Relaxed structures: InAl3As2Sb2

One point defect at a time was put into InAl3As2Sb2: Al vacancy (next to 2 As and 2 Sb); As-on-Al antisite (next to 2 As and 2 Sb); As vacancy. The perfect cell has 32 atoms. Its lattice was held, and the atoms relaxed.

A neutral Al vacancy (next to 2 As and 2 Sb) in InAl3As2Sb2 (P-4m2), 32-atom cell, relaxed in r2SCAN:
{"group": "Imm2", "cell": {"a": 8.535, "b": 8.535, "c": 24.109}, "sites": [["Al", "2a", 0, 0, 0.1318], ["Al", "2a", 0, 0, 0.3682], ["Al", "2a", 0, 0, 0.6311], ["Al", "2a", 0, 0, 0.8671], ["Al", "2b", 0, 0.5, 0.1302], ["Al", "2b", 0, 0.5, 0.6316], ["Al", "2b", 0, 0.5, 0.869], ["Al", "8e", 0.2436, 0.2516, 0.4978], ["As", "4c", 0.2434, 0.5, 0.3214], ["As", "4c", 0.2493, 0.5, 0.814], ["As", "4d", 0, 0.2486, 0.6861], ["As", "4d", 0, 0.2515, 0.186], ["In", "8e", 0.2497, 0.2592, 0.2529], ["Sb", "4c", 0.2479, 0, 0.5639], ["Sb", "4c", 0.2499, 0.5, 0.5649], ["Sb", "4d", 0, 0.2487, 0.9352], ["Sb", "4d", 0, 0.2653, 0.4281]]}

A neutral Al vacancy (next to 2 As and 2 Sb) in InAl3As2Sb2 (P-4m2), 32-atom cell, relaxed in PBEsol:
{"group": "Imm2", "cell": {"a": 8.516, "b": 8.516, "c": 24.012}, "sites": [["Al", "2a", 0, 0, 0.1321], ["Al", "2a", 0, 0, 0.3712], ["Al", "2a", 0, 0, 0.6313], ["Al", "2a", 0, 0, 0.8654], ["Al", "2b", 0, 0.5, 0.1286], ["Al", "2b", 0, 0.5, 0.6329], ["Al", "2b", 0, 0.5, 0.869], ["Al", "8e", 0.2387, 0.2533, 0.4966], ["As", "4c", 0.2347, 0.5, 0.3244], ["As", "4c", 0.2488, 0, 0.3148], ["As", "4d", 0, 0.2476, 0.6874], ["As", "4d", 0, 0.2528, 0.186], ["In", "8e", 0.2485, 0.2609, 0.2538], ["Sb", "4c", 0.2456, 0, 0.5624], ["Sb", "4c", 0.249, 0.5, 0.5649], ["Sb", "4d", 0, 0.2471, 0.9356], ["Sb", "4d", 0, 0.2828, 0.4238]]}

A neutral As-on-Al antisite (next to 2 As and 2 Sb) in InAl3As2Sb2 (P-4m2), 32-atom cell, relaxed in r2SCAN:
32
Lattice="0 8.5352 0 -8.5352 0 0 4.2676 4.2676 12.0546" pbc="T T T"
As -6.401 4.41 1.5
As -6.401 8.392 1.5
As -2.134 4.275 1.563
As -2.134 8.527 1.563
As -6.401 2.134 2.859
Al -2.134 2.134 2.853
Al -6.401 6.401 2.886
Al -2.134 6.401 2.887
Sb -4.266 6.401 4.449
Sb -0.001 6.401 4.449
Sb -4.211 2.134 4.521
Sb -0.057 2.134 4.521
Al -4.261 4.298 6.048
Al -0.006 4.298 6.048
Al -4.261 8.505 6.048
Al -0.006 8.505 6.048
Sb -2.134 4.28 7.625
Sb 2.134 4.287 7.597
Sb -2.134 8.523 7.625
Sb 2.134 8.515 7.597
Al 2.134 10.669 9.126
Al -2.134 6.401 9.211
Al 2.134 6.401 9.197
Al -2.134 10.669 9.171
As -4.289 10.669 10.446
As 0.021 10.669 10.446
As -4.27 6.401 10.517
As 0.003 6.401 10.517
In 0.011 8.565 12.041
In 4.257 8.565 12.041
In 0.011 12.773 12.041
In 4.257 12.773 12.041

A neutral As-on-Al antisite (next to 2 As and 2 Sb) in InAl3As2Sb2 (P-4m2), 32-atom cell, relaxed in PBEsol:
32
Lattice="0 8.5159 0 -8.5159 0 0 4.258 4.258 12.0062" pbc="T T T"
As -6.387 4.382 1.498
As -6.387 8.392 1.498
As -2.129 4.266 1.551
As -2.129 8.508 1.551
Al -2.129 2.129 2.838
As -6.387 2.129 2.85
Al -6.387 6.387 2.873
Al -2.129 6.387 2.871
Sb -4.256 6.387 4.429
Sb -0.002 6.387 4.429
Sb -4.201 2.129 4.499
Sb -0.057 2.129 4.499
Al -4.25 4.288 6.022
Al -0.008 4.288 6.022
Al -4.25 8.486 6.022
Al -0.008 8.486 6.022
Sb -2.129 4.269 7.597
Sb 2.129 4.278 7.566
Sb -2.129 8.505 7.597
Sb 2.129 8.495 7.566
Al -2.129 10.645 9.139
Al 2.129 10.645 9.09
Al -2.129 6.387 9.175
Al 2.129 6.387 9.161
As -4.278 10.645 10.41
As 0.02 10.645 10.41
As -4.261 6.387 10.477
As 0.003 6.387 10.477
In 0.01 8.543 11.993
In 4.248 8.543 11.993
In 0.01 12.747 11.993
In 4.248 12.747 11.993

A neutral As vacancy in InAl3As2Sb2 (P-4m2), 32-atom cell, relaxed in r2SCAN:
31
Lattice="0 8.5352 0 -8.5352 0 0 4.2676 4.2676 12.0546" pbc="T T T"
In -4.603 0.235 0.346
In -8.214 8.299 0.346
As -6.408 4.267 1.437
As -2.141 4.267 1.539
As -2.141 8.535 1.51
Al -2.062 2.1 2.842
Al -6.217 2.193 2.753
Al -6.599 6.341 2.753
Al -2.219 6.434 2.842
Sb 0.145 2.047 4.343
Sb -4.426 6.487 4.343
Sb -4.186 2.146 4.445
Sb -0.096 6.388 4.445
Al 0.031 4.201 5.959
Al -4.312 4.333 5.959
Al 0.039 8.512 6.047
Al -4.32 8.558 6.047
Sb -2.141 4.267 7.515
Sb 2.127 4.267 7.58
Sb -2.141 8.535 7.579
Sb 2.127 8.535 7.718
Al -2.124 6.385 9.163
Al -2.157 10.684 9.163
Al 2.182 6.326 9.261
Al 2.072 10.743 9.261
As -0.009 6.41 10.502
As -4.272 10.659 10.502
As -4.191 6.185 10.596
As -0.09 10.885 10.596
In 4.229 8.449 11.956
In 0.024 8.62 11.956

A neutral As vacancy in InAl3As2Sb2 (P-4m2), 32-atom cell, relaxed in PBEsol:
31
Lattice="0 8.5159 0 -8.5159 0 0 4.258 4.258 12.0062" pbc="T T T"
In -4.607 0.265 0.385
In -8.181 8.25 0.385
As -6.394 4.258 1.448
As -2.136 4.258 1.531
As -2.136 8.515 1.512
Al -6.162 2.095 2.652
Al -6.626 6.42 2.652
Al -2.04 2.097 2.846
Al -2.232 6.418 2.846
Sb 0.198 2.017 4.299
Sb -4.469 6.498 4.299
Sb -4.177 2.142 4.422
Sb -0.095 6.373 4.422
Al 0.048 4.172 5.906
Al -4.32 4.343 5.906
Al -4.318 8.544 6.029
Al 0.046 8.487 6.029
Sb -2.136 4.258 7.449
Sb 2.122 4.258 7.55
Sb -2.136 8.515 7.556
Sb 2.122 8.515 7.721
Al -2.116 6.356 9.124
Al -2.156 10.675 9.124
Al 2.189 6.298 9.249
Al 2.055 10.733 9.249
As -0.01 6.4 10.475
As -4.262 10.631 10.475
As -4.165 6.133 10.582
As -0.107 10.898 10.582
In -4.282 8.414 11.915
In 0.01 8.617 11.915
